Relaxed structures: Ta4VCrC4

One point defect at a time was put into Ta4VCrC4: C vacancy (next to 3 Ta and 3 V); H interstitial. The perfect cell has 40 atoms. Its lattice was held, and the atoms relaxed.

Ta4VCrC4 (R-3m), spin-polarized, relaxed in r2SCAN:
{"group": "R-3m", "cell": {"a": 3.101, "c": 43.012}, "sites": [["C", "6c", 0, 0, 0.1944], ["C", "6c", 0, 0, 0.3061], ["Cr", "3a", 0, 0, 0], ["Ta", "6c", 0, 0, 0.1115], ["Ta", "6c", 0, 0, 0.3877], ["V", "3b", 0, 0, 0.5]]}

Ta4VCrC4 (R-3m), spin-polarized, relaxed in PBEsol:
{"group": "R-3m", "cell": {"a": 3.079, "c": 42.47}, "sites": [["C", "6c", 0, 0, 0.1944], ["C", "6c", 0, 0, 0.3072], ["Cr", "3a", 0, 0, 0], ["Ta", "6c", 0, 0, 0.1112], ["Ta", "6c", 0, 0, 0.387], ["V", "3b", 0, 0, 0.5]]}

Ta4VCrC4 (R-3m), spin-polarized, relaxed in r2SCAN+rVV10:
{"group": "R-3m", "cell": {"a": 3.093, "c": 42.91}, "sites": [["C", "6c", 0, 0, 0.1944], ["C", "6c", 0, 0, 0.3062], ["Cr", "3a", 0, 0, 0], ["Ta", "6c", 0, 0, 0.1114], ["Ta", "6c", 0, 0, 0.3877], ["V", "3b", 0, 0, 0.5]]}

A neutral C vacancy (next to 3 Ta and 3 V) in Ta4VCrC4 (R-3m), 40-atom cell, spin-polarized, relaxed in r2SCAN:
{"group": "R3m", "cell": {"a": 6.201, "c": 43.012}, "sites": [["C", "3a", 0, 0, 0.1939], ["C", "3a", 0, 0, 0.6941], ["C", "3a", 0, 0, 0.806], ["C", "9b", 0.0001, 0.5001, 0.8061], ["C", "9b", 0.0006, 0.5003, 0.3056], ["C", "9b", 0.167, 0.334, 0.5274], ["C", "9b", 0.1677, 0.3355, 0.0268], ["Cr", "3a", 0, 0, 0.5], ["Cr", "9b", 0.0016, 0.5008, 0.5], ["Ta", "3a", 0, 0, 0.1125], ["Ta", "3a", 0, 0, 0.3871], ["Ta", "3a", 0, 0, 0.6119], ["Ta", "3a", 0, 0, 0.8883], ["Ta", "9b", 0, 0.5, 0.8878], ["Ta", "9b", 0.0005, 0.5002, 0.1122], ["Ta", "9b", 0.1672, 0.3344, 0.9447], ["Ta", "9b", 0.1678, 0.3356, 0.722], ["V", "3a", 0, 0, 0.9996], ["V", "9b", 0.1753, 0.3506, 0.3342]]}

A neutral C vacancy (next to 3 Ta and 3 V) in Ta4VCrC4 (R-3m), 40-atom cell, spin-polarized, relaxed in PBEsol:
{"group": "R3m", "cell": {"a": 6.158, "c": 42.47}, "sites": [["C", "3a", 0, 0, 0.1928], ["C", "3a", 0, 0, 0.6942], ["C", "3a", 0, 0, 0.8071], ["C", "9b", 0.0002, 0.5001, 0.3056], ["C", "9b", 0.1668, 0.3336, 0.1406], ["C", "9b", 0.1672, 0.3343, 0.5263], ["C", "9b", 0.1677, 0.3353, 0.0268], ["Cr", "3a", 0, 0, 0.4999], ["Cr", "9b", 0.0015, 0.5007, 0.5001], ["Ta", "3a", 0, 0, 0.1132], ["Ta", "3a", 0, 0, 0.3874], ["Ta", "3a", 0, 0, 0.6117], ["Ta", "3a", 0, 0, 0.8878], ["Ta", "9b", 0.0001, 0.5001, 0.8871], ["Ta", "9b", 0.0003, 0.5002, 0.1129], ["Ta", "9b", 0.1676, 0.3352, 0.9443], ["Ta", "9b", 0.1678, 0.3356, 0.7223], ["V", "3a", 0, 0, 0.9996], ["V", "9b", 0.1748, 0.3496, 0.3342]]}

A neutral C vacancy (next to 3 Ta and 3 V) in Ta4VCrC4 (R-3m), 40-atom cell, spin-polarized, relaxed in r2SCAN+rVV10:
{"group": "R3m", "cell": {"a": 6.187, "c": 42.91}, "sites": [["C", "3a", 0, 0, 0.1938], ["C", "3a", 0, 0, 0.6941], ["C", "3a", 0, 0, 0.8061], ["C", "9b", 0.0001, 0.5001, 0.8062], ["C", "9b", 0.0005, 0.5003, 0.3057], ["C", "9b", 0.167, 0.334, 0.5273], ["C", "9b", 0.1677, 0.3354, 0.0268], ["Cr", "3a", 0, 0, 0.5], ["Cr", "9b", 0.0013, 0.5007, 0.5], ["Ta", "3a", 0, 0, 0.1124], ["Ta", "3a", 0, 0, 0.3872], ["Ta", "3a", 0, 0, 0.6118], ["Ta", "3a", 0, 0, 0.8884], ["Ta", "9b", 0, 0.5, 0.8878], ["Ta", "9b", 0.0005, 0.5002, 0.1122], ["Ta", "9b", 0.1674, 0.3347, 0.9446], ["Ta", "9b", 0.1677, 0.3355, 0.7221], ["V", "3a", 0, 0, 0.9996], ["V", "9b", 0.175, 0.35, 0.3342]]}

A neutral H interstitial in Ta4VCrC4 (R-3m), 40-atom cell, spin-polarized, relaxed in r2SCAN:
{"group": "R3m", "cell": {"a": 6.201, "c": 43.012}, "sites": [["C", "3a", 0, 0, 0.1933], ["C", "3a", 0, 0, 0.3062], ["C", "3a", 0, 0, 0.6945], ["C", "3a", 0, 0, 0.8059], ["C", "9b", 0, 0.5, 0.6945], ["C", "9b", 0.0012, 0.5006, 0.3058], ["C", "9b", 0.1668, 0.3336, 0.1393], ["C", "9b", 0.1671, 0.3342, 0.5271], ["Cr", "3a", 0, 0, 0.4998], ["Cr", "9b", 0.167, 0.334, 0.8332], ["H", "3a", 0, 0, 0.2498], ["Ta", "3a", 0, 0, 0.1123], ["Ta", "3a", 0, 0, 0.3886], ["Ta", "3a", 0, 0, 0.6114], ["Ta", "3a", 0, 0, 0.8876], ["Ta", "9b", 0, 0.5, 0.3886], ["Ta", "9b", 0.0008, 0.5004, 0.6117], ["Ta", "9b", 0.1667, 0.3334, 0.4456], ["Ta", "9b", 0.1673, 0.3346, 0.2207], ["V", "3a", 0, 0, 0.0001], ["V", "9b", 0.1669, 0.3338, 0.3335]]}

A neutral H interstitial in Ta4VCrC4 (R-3m), 40-atom cell, spin-polarized, relaxed in PBEsol:
{"group": "R3m", "cell": {"a": 6.158, "c": 42.47}, "sites": [["C", "3a", 0, 0, 0.1922], ["C", "3a", 0, 0, 0.3063], ["C", "3a", 0, 0, 0.6945], ["C", "3a", 0, 0, 0.807], ["C", "9b", 0.0001, 0.5, 0.6945], ["C", "9b", 0.0015, 0.5007, 0.3058], ["C", "9b", 0.1668, 0.3336, 0.1404], ["C", "9b", 0.1673, 0.3346, 0.5259], ["Cr", "3a", 0, 0, 0.5], ["Cr", "9b", 0.1667, 0.3335, 0.8332], ["H", "3a", 0, 0, 0.2493], ["Ta", "3a", 0, 0, 0.113], ["Ta", "3a", 0, 0, 0.3889], ["Ta", "3a", 0, 0, 0.6111], ["Ta", "3a", 0, 0, 0.887], ["Ta", "9b", 0.0008, 0.5004, 0.6115], ["Ta", "9b", 0.1667, 0.3334, 0.7222], ["Ta", "9b", 0.1667, 0.3334, 0.4463], ["Ta", "9b", 0.1672, 0.3344, 0.22], ["V", "3a", 0, 0, 0.0001], ["V", "9b", 0.167, 0.334, 0.3335]]}

A neutral H interstitial in Ta4VCrC4 (R-3m), 40-atom cell, spin-polarized, relaxed in r2SCAN+rVV10:
{"group": "R3m", "cell": {"a": 6.187, "c": 42.91}, "sites": [["C", "3a", 0, 0, 0.1932], ["C", "3a", 0, 0, 0.3062], ["C", "3a", 0, 0, 0.6945], ["C", "3a", 0, 0, 0.806], ["C", "9b", 0, 0.5, 0.6945], ["C", "9b", 0.0012, 0.5006, 0.3058], ["C", "9b", 0.1668, 0.3336, 0.1394], ["C", "9b", 0.1671, 0.3342, 0.527], ["Cr", "3a", 0, 0, 0.4998], ["Cr", "9b", 0.1669, 0.3338, 0.8332], ["H", "3a", 0, 0, 0.2497], ["Ta", "3a", 0, 0, 0.1122], ["Ta", "3a", 0, 0, 0.3887], ["Ta", "3a", 0, 0, 0.6113], ["Ta", "3a", 0, 0, 0.8877], ["Ta", "9b", 0, 0.5, 0.3887], ["Ta", "9b", 0.0009, 0.5004, 0.6116], ["Ta", "9b", 0.1667, 0.3334, 0.4456], ["Ta", "9b", 0.1673, 0.3347, 0.2207], ["V", "3a", 0, 0, 0.0001], ["V", "9b", 0.1669, 0.3338, 0.3335]]}
